CaMgCd2Cl8 (P21/m)

CaMgCd2Cl8 was derived from MgCdCl4 (C2/m; itself made from MgCl2 by substitution) by making a 2 + 2 superlattice of Mg and Ca (100) planes ({0001} on the underlying hexagonal axes).

Method
GPAW relaxed the cell in PBE+D3(BJ), with GPAW's PBE PAW data sets, plane waves to 550 eV, Gaussian smearing of 0.02 eV, D3(BJ) dispersion. That geometry also served for all-electron LDA (VWN) (FLEUR). A copy was also relaxed with the machine-learned potential SevenNet-0+D3(BJ).

Computing times, on virtual CPUs of a shared server
Method | k-points | One run
PBE+D3(BJ) (GPAW) | 6×4×1 | 5.3 min on 8 CPUs
LDA (VWN) (FLEUR) | 6×4×1 | not given
SevenNet-0+D3(BJ) | n/a | under 1 s on 1 CPU
One run is the wall time to compute the 24-atom cell from scratch, at fixed geometry with those k-points, plus any analysis of its bands, orbitals and charges, which differs between methods.

Structure
The crystal is monoclinic, P21/m (No. 11), with a = 6.642 Å, b = 3.842 Å, c = 23.362 Å, β = 95.3°. Its sites are Ca 2e (0.125, 1/4, 0.6269); Mg 2e (0.625, 1/4, 0.1225); Cl 2e (0.449, 1/4, 0.5639), 2e (0.924, 1/4, 0.0629), 2e (0.195, 3/4, 0.3083), 2e (0.324, 1/4, 0.1812), 2e (0.070, 1/4, 0.4375), 2e (0.453, 3/4, 0.0644), 2e (0.202, 1/4, 0.8194), 2e (0.681, 1/4, 0.3082); Cd 2e (0.374, 1/4, 0.3720), 2e (0.125, 3/4, 0.1220).

Stability
At 0 K, SevenNet-0+D3(BJ) finds no imaginary vibration in a supercell of 48 atoms.

Properties
Property | PBE+D3(BJ) | SevenNet-0+D3(BJ) | LDA (VWN)
Band gap (eV) | 3.83 | n/a | 3.51
Formation energy (eV/atom) | −1.729 | −1.777 | n/a
Volume per atom (Å³) | 24.73 | 24.92 | n/a
Bulk modulus (GPa) | n/a | 20 | n/a

In PBE+D3(BJ) the gap is direct in this ordered cell; the valence edge is mainly Cl p; the conduction edge is mainly Cd s and Cl s. Local-orbital PBE+D3 in the program CP2K has no result, as its relaxation didn't settle in 14 steps.